Relaxed structures: Zr3Au3Cu2

In Zr3Au3Cu2, one Zr atom in 9 was replaced by Sc, Nb or Hf. All runs used one cell of 24 atoms, in which the atoms and the lattice relaxed.

Zr3Au3Cu2 (P-62m), relaxed in HSE06:
{"group": "P-62m", "cell": {"a": 6.948, "c": 3.455}, "sites": [["Au", "3g", 0, 0.7502, 0.5], ["Cu", "2d", "1/3", "2/3", 0.5], ["Zr", "3f", 0, 0.4013, 0]]}

Sc substituting for Zr in Zr3Au3Cu2 (P-62m), 1 in 9, relaxed in r2SCAN:
24
Lattice="6.9052 0 3.4875 -3.4521 5.9633 3.4866 -3.4521 -5.9633 3.4866" pbc="T T T"
Au 0.852 -1.47 1.768
Au -1.711 0 1.76
Au 0.852 1.47 1.768
Zr -1.394 -2.404 3.487
Zr 2.79 0 3.477
Zr -1.394 2.404 3.487
Cu -0.001 -3.972 5.24
Cu -3.449 -1.985 5.218
Cu 3.452 -1.99 5.235
Au 0.861 -1.476 5.206
Au -1.713 0 5.217
Au 0.861 1.476 5.206
Cu -3.449 1.985 5.218
Cu 3.452 1.99 5.235
Cu -0.001 3.972 5.24
Zr 2.066 -3.577 6.974
Zr -1.373 -2.367 6.975
Sc -4.147 0 6.977
Zr 2.762 0 6.98
Zr -1.373 2.367 6.975
Zr 2.066 3.577 6.974
Au 0.86 -1.474 8.717
Au -1.717 0 8.711
Au 0.86 1.474 8.717

Sc substituting for Zr in Zr3Au3Cu2 (P-62m), 1 in 9, relaxed in PBEsol:
24
Lattice="6.8537 0 3.4541 -3.4266 5.918 3.4536 -3.4266 -5.918 3.4536" pbc="T T T"
Au -1.692 0 1.743
Au 0.841 -1.456 1.756
Au 0.841 1.456 1.756
Zr 2.766 0 3.445
Zr -1.386 -2.388 3.454
Zr -1.386 2.388 3.454
Cu -0.002 -3.946 5.188
Cu -3.425 -1.965 5.176
Cu 3.427 -1.977 5.18
Au 0.851 -1.46 5.162
Au -1.688 0 5.164
Au 0.851 1.46 5.162
Cu -3.425 1.965 5.176
Cu 3.427 1.977 5.18
Cu -0.002 3.946 5.188
Zr 2.053 -3.549 6.907
Zr -1.366 -2.352 6.907
Sc -4.12 0 6.912
Zr 2.75 0 6.911
Zr -1.366 2.352 6.907
Zr 2.053 3.549 6.907
Au 0.848 -1.454 8.624
Au -1.694 0 8.632
Au 0.848 1.454 8.624

Sc substituting for Zr in Zr3Au3Cu2 (P-62m), 1 in 9, relaxed in HSE06:
24
Lattice="6.9465 0 3.4654 -3.4719 5.9949 3.4628 -3.4719 -5.9949 3.4628" pbc="T T T"
Au 0.855 -1.481 1.766
Au -1.724 0 1.757
Au 0.855 1.481 1.766
Zr -1.407 -2.426 3.463
Zr 2.82 0 3.459
Zr -1.407 2.426 3.463
Cu -0.002 -3.991 5.225
Cu -3.465 -1.992 5.157
Cu 3.474 -2.005 5.207
Au 0.867 -1.488 5.164
Au -1.718 0 5.178
Au 0.867 1.488 5.164
Cu -3.465 1.992 5.157
Cu 3.474 2.005 5.207
Cu -0.002 3.991 5.225
Zr 2.079 -3.6 6.928
Zr -1.379 -2.374 6.93
Sc -4.167 0 6.929
Zr 2.777 0 6.926
Zr -1.379 2.374 6.93
Zr 2.079 3.6 6.928
Au -1.732 0 8.645
Au 0.866 -1.483 8.657
Au 0.866 1.483 8.657

Nb substituting for Zr in Zr3Au3Cu2 (P-62m), 1 in 9, relaxed in r2SCAN:
24
Lattice="6.9202 0 3.4152 -3.4687 5.9876 3.4332 -3.4687 -5.9876 3.4332" pbc="T T T"
Zr 2.849 0 3.282
Zr -1.469 -2.195 3.464
Zr -1.469 2.195 3.464
Cu 0.021 -3.959 4.849
Cu 0.021 3.959 4.849
Au 5.252 0 4.917
Au 0.863 -1.44 5.047
Au 0.863 1.44 5.047
Au -2.605 -4.483 5.066
Au -2.605 4.483 5.066
Cu 3.453 -1.902 5.162
Cu 3.453 1.902 5.162
Au -1.785 0 5.335
Cu -3.506 -2.034 5.453
Cu -3.506 2.034 5.453
Zr 2.026 -3.466 6.845
Zr -1.273 -2.47 6.83
Zr -1.273 2.47 6.83
Zr 2.026 3.466 6.845
Nb -4.208 0 6.871
Zr 2.683 0 6.997
Au -1.695 0 8.544
Au 0.826 -1.537 8.712
Au 0.826 1.537 8.712

Nb substituting for Zr in Zr3Au3Cu2 (P-62m), 1 in 9, relaxed in PBEsol:
24
Lattice="6.8824 0 3.3669 -3.4514 5.9493 3.3881 -3.4514 -5.9493 3.3881" pbc="T T T"
Zr 2.837 0 3.217
Zr -1.472 -2.158 3.423
Zr -1.472 2.158 3.423
Cu 0.025 -3.92 4.775
Au 5.241 0 4.807
Cu 0.025 3.92 4.775
Au 0.858 -1.418 4.941
Au 0.858 1.418 4.941
Au -2.594 -4.458 5
Au -2.594 4.458 5
Cu 3.433 -1.872 5.092
Cu 3.433 1.872 5.092
Au -1.778 0 5.292
Cu -3.49 -2.03 5.387
Cu -3.49 2.03 5.387
Zr -1.248 -2.451 6.738
Zr -1.248 2.451 6.738
Zr 2.003 -3.423 6.752
Nb -4.184 0 6.784
Zr 2.003 3.423 6.752
Zr 2.634 0 6.921
Au -1.681 0 8.425
Au 0.812 -1.533 8.635
Au 0.812 1.533 8.635

Nb substituting for Zr in Zr3Au3Cu2 (P-62m), 1 in 9, relaxed in HSE06:
24
Lattice="6.944 0 3.3916 -3.4836 6.017 3.4155 -3.4836 -6.017 3.4155" pbc="T T T"
Zr 2.87 0 3.246
Zr -1.475 -2.189 3.442
Zr -1.475 2.189 3.442
Cu 0.019 -3.973 4.821
Au 5.287 0 4.843
Cu 0.019 3.973 4.821
Au -2.613 -4.508 5.036
Au 0.861 -1.447 5
Au 0.861 1.447 5
Au -2.613 4.508 5.036
Cu 3.463 -1.889 5.135
Cu 3.463 1.889 5.135
Au -1.802 0 5.321
Cu -3.519 -2.054 5.424
Cu -3.519 2.054 5.424
Zr 2.027 -3.456 6.801
Zr -1.289 -2.472 6.798
Nb -4.224 0 6.818
Zr -1.289 2.472 6.798
Zr 2.027 3.456 6.801
Zr 2.667 0 6.985
Au -1.703 0 8.504
Au 0.823 -1.566 8.685
Au 0.823 1.566 8.685

Hf substituting for Zr in Zr3Au3Cu2 (P-62m), 1 in 9, relaxed in r2SCAN:
24
Lattice="6.8993 0 3.4875 -3.4494 5.9628 3.487 -3.4494 -5.9628 3.487" pbc="T T T"
Zr -1.382 -2.366 3.489
Zr 2.768 0 3.476
Zr -1.382 2.366 3.489
Au -2.59 -4.493 5.189
Cu -0.002 -3.976 5.198
Cu 3.448 -1.984 5.24
Au 0.858 -1.475 5.222
Au 5.186 0 5.211
Au 0.858 1.475 5.222
Cu 3.448 1.984 5.24
Cu -0.002 3.976 5.198
Au -2.59 4.493 5.189
Cu -3.45 -1.995 5.256
Au -1.724 0 5.257
Cu -3.45 1.995 5.256
Zr 2.048 -3.554 6.972
Zr -1.366 -2.393 6.975
Hf -4.107 0 6.97
Zr 2.752 0 6.989
Zr -1.366 2.393 6.975
Zr 2.048 3.554 6.972
Au -1.716 0 8.71
Au 0.861 -1.475 8.768
Au 0.861 1.475 8.768

Hf substituting for Zr in Zr3Au3Cu2 (P-62m), 1 in 9, relaxed in PBEsol:
24
Lattice="6.8499 0 3.4525 -3.4247 5.9228 3.452 -3.4247 -5.9228 3.452" pbc="T T T"
Au -1.695 0 1.71
Zr 2.748 0 3.444
Zr -1.37 -2.354 3.452
Zr -1.37 2.354 3.452
Au -2.575 -4.467 5.139
Cu 0 -3.951 5.149
Cu 0 3.951 5.149
Au -2.575 4.467 5.139
Cu -3.425 -1.98 5.196
Cu 3.422 -1.971 5.193
Au 0.846 -1.459 5.172
Au -1.701 0 5.202
Au 0.846 1.459 5.172
Cu -3.425 1.98 5.196
Cu 3.422 1.971 5.193
Zr 2.032 -3.535 6.904
Zr -1.358 -2.383 6.904
Hf -4.079 0 6.899
Zr 2.734 0 6.918
Zr -1.358 2.383 6.904
Zr 2.032 3.535 6.904
Au -1.693 0 8.62
Au 0.85 -1.461 8.675
Au 0.85 1.461 8.675

Hf substituting for Zr in Zr3Au3Cu2 (P-62m), 1 in 9, relaxed in HSE06:
24
Lattice="6.9389 0 3.4616 -3.4691 6.0005 3.461 -3.4691 -6.0005 3.461" pbc="T T T"
Au -1.728 0 1.729
Zr -1.385 -2.404 3.46
Zr 2.78 0 3.462
Zr -1.385 2.404 3.46
Au -2.605 -4.519 5.157
Cu -0.006 -4.002 5.194
Cu -3.464 -2.006 5.181
Cu 3.469 -2.001 5.201
Au 0.864 -1.494 5.187
Au -1.733 0 5.2
Au 0.864 1.494 5.187
Cu -3.464 2.006 5.181
Cu 3.469 2.001 5.201
Cu -0.006 4.002 5.194
Au -2.605 4.519 5.157
Zr 2.062 -3.585 6.919
Zr -1.386 -2.4 6.928
Hf -4.121 0 6.917
Zr 2.768 0 6.927
Zr -1.386 2.4 6.928
Zr 2.062 3.585 6.919
Au -1.735 0 8.644
Au 0.869 -1.488 8.693
Au 0.869 1.488 8.693
